Relaxed structures: CoAg2Cu2

In CoAg2Cu2, a fraction x of the Ag atoms was replaced by In. Every composition used one cell of 10 atoms with 4 of these sites, and the atoms and the lattice relaxed.

CoAg2Cu2 (Fmmm), spin-polarized, relaxed in PBEsol (our DFT code):
{"group": "Fmmm", "cell": {"a": 3.847, "b": 3.848, "c": 17.982}, "sites": [["Ag", "8i", 0, 0, 0.3105], ["Co", "4b", 0, 0, 0.5], ["Cu", "8i", 0, 0, 0.0848]]}

CoAg2Cu2 (Fmmm), spin-polarized, relaxed in r2SCAN (VASP):
{"group": "Fmmm", "cell": {"a": 3.925, "b": 3.929, "c": 17.949}, "sites": [["Ag", "8i", 0, 0, 0.3109], ["Co", "4b", 0, 0, 0.5], ["Cu", "8i", 0, 0, 0.0848]]}

CoInAgCu2 (Cmcm), spin-polarized, unstable to distortion according to a learned potential, relaxed in r2SCAN (VASP):
{"group": "Cmcm", "cell": {"a": 4.102, "b": 17.418, "c": 4.113}, "sites": [["Ag", "4c", 0, 0.0635, 0.25], ["Co", "4c", 0, 0.2497, 0.25], ["Cu", "4c", 0, 0.1697, 0.75], ["Cu", "4c", 0, 0.3293, 0.75], ["In", "4c", 0, 0.4312, 0.25]]}

Co2In3AgCu4 (Amm2), spin-polarized, unstable to distortion according to a learned potential, relaxed in r2SCAN (VASP):
{"group": "Amm2", "cell": {"a": 4.246, "b": 4.247, "c": 17.133}, "sites": [["Ag", "2a", 0, 0, 0.6814], ["Co", "2a", 0, 0, 0.5019], ["Co", "2b", 0.5, 0, 0.0008], ["Cu", "2a", 0, 0, 0.0776], ["Cu", "2a", 0, 0, 0.9234], ["Cu", "2b", 0.5, 0, 0.4243], ["Cu", "2b", 0.5, 0, 0.5778], ["In", "2a", 0, 0, 0.3186], ["In", "2b", 0.5, 0, 0.1756], ["In", "2b", 0.5, 0, 0.8185]]}

CoIn2Cu2 (Fmmm), spin-polarized, relaxed in PBEsol (our DFT code):
{"group": "Fmmm", "cell": {"a": 4.386, "b": 4.389, "c": 16.391}, "sites": [["Co", "4b", 0, 0, 0.5], ["Cu", "8i", 0, 0, 0.0736], ["In", "8i", 0, 0, 0.327]]}

CoIn2Cu2 (started in Fmmm), spin-polarized, relaxed in r2SCAN (VASP) (doubtful):
{"group": "I4/mmm", "cell": {"a": 3.091, "c": 17.105}, "sites": [["Co", "2b", 0, 0, 0.5], ["Cu", "4e", 0, 0, 0.0741], ["In", "4e", 0, 0, 0.3237]]}
